Computed properties of KYPt2As2 (Pmm2)

This crystal was built from KYPt2Sb2 (Pmm2; itself made from SrPtSb by substitution) by replacing Sb by As.

Structure relaxed by PBE in the program VASP. Relaxed separately: the machine-learned potential PET-MAD-S 1.6.

Computing times, on virtual CPUs of a shared server
Method | k-points | One run
PBE (VASP) | 8×10×5 | 2.7 min on 1 CPU
r2SCAN (VASP) | 8×10×5 | 4.9 min on 2 CPUs
PET-MAD-S 1.6 | n/a | under 1 s on 1 CPU
One run is the wall time to compute the 6-atom cell from scratch, at fixed geometry with those k-points, plus any analysis of its bands, orbitals and charges, which differs between methods.

The cell's proportions changed by 26% as it relaxed. The density of states is a broadened average over interpolated bands, and can be 20% or more from the value at the Fermi level itself.

data_KYPt2As2
_symmetry_space_group_name_H-M 'Pmm2'
_symmetry_Int_Tables_number 25
_cell_length_a 4.202
_cell_length_b 4.305
_cell_length_c 7.45
_cell_angle_alpha 90
_cell_angle_beta 90
_cell_angle_gamma 90
loop_
_atom_site_label
_atom_site_fract_x
_atom_site_fract_y
_atom_site_fract_z
K1 0 0.5 0.5004
Y1 0 0 0.0008
As1 0.5 0 0.6758
As2 0.5 0.5 0.1635
Pt1 0.5 0.5 0.8409
Pt2 0.5 0 0.3186

At 0 K, PET-MAD-S 1.6 finds a vibration that is very soft or unstable.

Method | Formation energy (eV/atom) | Volume per atom (Å³) | Bulk modulus (GPa) | Density of states at E_F (states/eV per atom)
PBE | −0.743 | 22.46 | n/a | 0.48
PET-MAD-S 1.6 | −0.873 | 21.95 | 71 | n/a

It has no band gap in PBE, and the states at the Fermi level are mainly Pt d and As p.